Nb2HfSi6 (C222)

Nb2HfSi6 was derived from Nb2VSi6 (C222; itself made from NbSi2 by substitution) by replacing V by Hf.

How was it computed?
We optimised the atoms and lattice with plane-wave PBEsol in VASP, keeping the symmetry. For comparison we relaxed it with the machine-learned potential PET-OMat-S, r2SCAN (our DFT code) and revPBE (our DFT code).

Computing times, on virtual CPUs of a shared Intel Xeon (Granite Rapids) server
Method | k-points | One run
PBEsol (VASP) | 8×8×5 | not given
revPBE (our DFT code) | 8×8×5 | 30 s on 1 CPU
r2SCAN (our DFT code) | 8×8×5 | 49 s on 1 CPU
PET-OMat-S | n/a | under 1 s on 1 CPU
One run is the wall time to compute the 9-atom cell from scratch, at fixed geometry with those k-points, plus any analysis of its bands, orbitals and charges, which differs between methods.

The density of states is a broadened average over interpolated bands, and can be 20% or more from the value at the Fermi level itself.

Where are the atoms?
data_Nb2HfSi6
_symmetry_space_group_name_H-M 'C222'
_symmetry_Int_Tables_number 21
_cell_length_a 4.83
_cell_length_b 8.314
_cell_length_c 6.64
_cell_angle_alpha 90
_cell_angle_beta 90
_cell_angle_gamma 90
loop_
_atom_site_label
_atom_site_fract_x
_atom_site_fract_y
_atom_site_fract_z
Si1 0.2409 0.0824 0.163
Si2 0 0.1567 0.5
Hf1 0 0.5 0.5
Nb1 0.25 0.75 0.1681

What is known of its stability?
At 0 K, PET-OMat-S finds no imaginary vibration in a supercell of 72 atoms.

What does the calculation predict?
Property | Method and value
Formation energy (eV/atom) | PBEsol gives −0.648, PET-OMat-S gives −0.506, r2SCAN gives −0.518, revPBE gives −0.518
Volume per atom (Å³) | PBEsol gives 14.81, PET-OMat-S gives 15.22, r2SCAN gives 15.00, revPBE gives 15.36
Bulk modulus (GPa) | PET-OMat-S gives 160
Density of states at E_F (states/eV per atom) | PBEsol gives 0.23, r2SCAN gives 0.21, revPBE gives 0.24

It has no band gap in PBEsol.